Relaxed structures: In5Sb4Bi

Films of In5Sb4Bi with (100) faces were cut to different thicknesses. Each has the bulk's composition, and bare surfaces. Indices refer to the conventional cell of the ordered crystal (Imm2). On the cubic axes of the simpler crystal in which Sb and Bi aren't told apart, (100) is of the type {110}. The in-plane lattice was held at the bulk's, and all atoms relaxed.

The (100) surface of In5Sb4Bi (Imm2), 4.7 Å film, relaxed in PBEsol (VASP):
20
Lattice="6.5358 0 0 0 23.1975 0 0 0 15.3288" pbc="T T F"
Bi 1.877 0 6.039
Sb 1.891 4.668 6.19
Sb 1.881 9.285 6.219
Sb 1.881 13.913 6.219
Sb 1.891 18.53 6.19
In 3.027 2.34 7.305
In 3.027 20.858 7.305
In 3.018 6.972 7.361
In 2.997 11.599 7.387
In 3.018 16.225 7.361
In 6.265 0 7.941
In 6.286 4.627 7.968
In 6.295 9.259 8.024
In 6.295 13.939 8.024
In 6.286 18.571 7.968
Sb 5.149 2.314 9.11
Sb 5.159 6.931 9.139
Sb 5.159 16.267 9.139
Sb 5.149 20.883 9.11
Bi 5.145 11.599 9.29

The (100) surface of In5Sb4Bi (Imm2), 7.0 Å film, relaxed in PBEsol (VASP):
30
Lattice="6.5358 0 0 0 23.1975 0 0 0 17.6577" pbc="T T F"
Bi 1.557 0 6.162
Sb 1.58 9.264 6.233
Sb 1.58 13.933 6.233
Sb 1.581 4.664 6.254
Sb 1.581 18.534 6.254
In 3.019 2.353 6.983
In 3.022 6.968 6.984
In 2.98 11.599 6.973
In 3.022 16.229 6.984
In 3.019 20.844 6.983
In 0.324 0 8.829
Sb 5.164 2.326 8.829
In 0.339 4.633 8.829
Sb 5.166 6.936 8.829
In 0.388 9.201 8.829
Bi 5.206 11.599 8.829
In 0.388 13.996 8.829
Sb 5.166 16.261 8.829
In 0.339 18.565 8.829
Sb 5.164 20.871 8.829
In 3.019 2.353 10.675
In 3.022 6.968 10.674
In 2.98 11.599 10.685
In 3.022 16.229 10.674
In 3.019 20.844 10.675
Sb 1.581 4.664 11.404
Sb 1.58 9.264 11.425
Sb 1.58 13.933 11.425
Sb 1.581 18.534 11.404
Bi 1.557 0 11.496

The (100) surface of In5Sb4Bi (Imm2), 9.3 Å film, relaxed in PBEsol (VASP):
40
Lattice="6.5358 0 0 0 23.1975 0 0 0 19.9865" pbc="T T F"
Bi 1.607 0 6.081
Sb 1.609 4.673 6.213
Sb 1.603 9.261 6.197
Sb 1.603 13.936 6.197
Sb 1.609 18.524 6.213
In 2.936 2.357 7.116
In 2.95 6.973 7.133
In 2.897 11.599 7.105
In 2.95 16.225 7.133
In 2.936 20.84 7.116
In 0.133 0 8.592
In 0.19 4.635 8.666
In 0.211 9.232 8.665
In 0.211 13.965 8.665
In 0.19 18.563 8.666
Sb 5.073 2.333 8.935
Sb 5.073 20.864 8.935
Sb 5.082 6.942 8.953
Bi 5.074 11.599 8.977
Sb 5.082 16.255 8.953
Bi 1.806 0 11.009
Sb 1.814 4.656 11.034
Sb 1.814 18.541 11.034
Sb 1.805 9.266 11.051
Sb 1.805 13.932 11.051
In 3.479 2.367 11.321
In 3.457 6.964 11.321
In 3.457 16.234 11.321
In 3.479 20.831 11.321
In 3.401 11.599 11.395
In 6.165 0 12.881
In 6.218 4.626 12.853
In 6.204 9.241 12.871
In 6.204 13.956 12.871
In 6.218 18.571 12.853
Sb 4.871 2.338 13.79
Sb 4.877 6.926 13.773
Sb 4.877 16.272 13.773
Sb 4.871 20.86 13.79
Bi 4.875 11.599 13.906
